MnPdPt2O6 (Cmmm)

MnPdPt2O6 was modelled from MnPt3O6 (Cmmm) by replacing 33.3% of the Pt by Pd in an ordered pattern.

The geometry is from r2SCAN (our DFT code, 500 eV cutoff) under symmetry constraints. Single-point runs followed with PBEsol+SOC (VASP). Values from PBEsol (our DFT code) follow a separate relaxation.

Computing times, on virtual CPUs of a shared AMD EPYC server
Method | k-points | One run
r2SCAN (our DFT code) | 6×6×11 | 2.3 min on 1 CPU
PBEsol (our DFT code) | 6×6×11 | 1.7 min on 1 CPU
PBEsol+SOC (VASP) | 6×6×11 | not given
mBEEF (VASP) | 6×6×11 | not given
r2SCAN+rVV10 (our DFT code) | 6×6×11 | 86 s on 1 CPU
HISS (our DFT code) | 6×6×10 | 58 s on 12 CPUs
HSE06 (our DFT code) | 6×6×10 | 59 s on 12 CPUs
PBEsol+DMFT (w2dynamics) | 12×6×6 | not given
One run is the wall time to compute the 10-atom cell from scratch, at fixed geometry with those k-points, plus any analysis of its bands, orbitals and charges, which differs between methods. DMFT's k-points and times are for primitive cells, which can have fewer atoms, and one run covers its bands and all the iterations of its loop.

r2SCAN often misses the gap of magnetic compounds like this one. The formation energy's elemental references include antiferromagnetic fcc Mn. Bulk MnPdPt2O6 was computed with parallel spins. At its relaxed geometry under PBEsol, the lower of two antiparallel starts ends about 30 meV per magnetic atom lower, so the moment, gap and stability given are not the ground state's.

Property | r2SCAN | PBEsol | PBEsol+SOC
Formation energy (eV/atom) | −0.956 | −0.774 | n/a
Spin moment per atom (μB) | 0.50 | 0.48 | 0.49
Volume per atom (Å³) | 11.34 | 11.19 | n/a
Bulk modulus (GPa) | n/a | 213 | n/a

It has no band gap in r2SCAN, and the states at the Fermi level are mainly O p and Pt d. Dynamical mean-field theory (PBEsol+DMFT in w2dynamics; U = 6.8 eV and J = 0.76 eV on Mn d; U = 5.2 eV and J = 0.7 eV on Pd d; a static U of 8 eV on O p) describes the paramagnet at 600 K. Such results depend on U and J, and a gap is typically 0.6 eV off. The paramagnet is an insulator, whose states are 60% Mn and Pd d just below the gap and 21% just above. It has a gap of about 1.1 eV and unscreened d moments of up to 4.9 μB.

At 0 K, r2SCAN finds no imaginary vibration at the zone centre. Its r2SCAN energy of mixing from MnPt3O6 and MnPd3O6 in the Cmmm structure is −32 meV/atom.

The crystal is orthorhombic (Cmmm). Its primitive cell in POSCAR format:
MnPdPt2O6
1.0
3.5633 -5.0198 0
3.5633 5.0198 0
0 0 3.1705
O Mn Pd Pt
6 1 1 2
Direct
0.8478 0.1522 0.5
0.1522 0.8478 0.5
0.8393 0.583 0
0.1607 0.417 0
0.583 0.8393 0
0.417 0.1607 0
0 0 0
0.5 0.5 0
0 0.5 0.5
0.5 0 0.5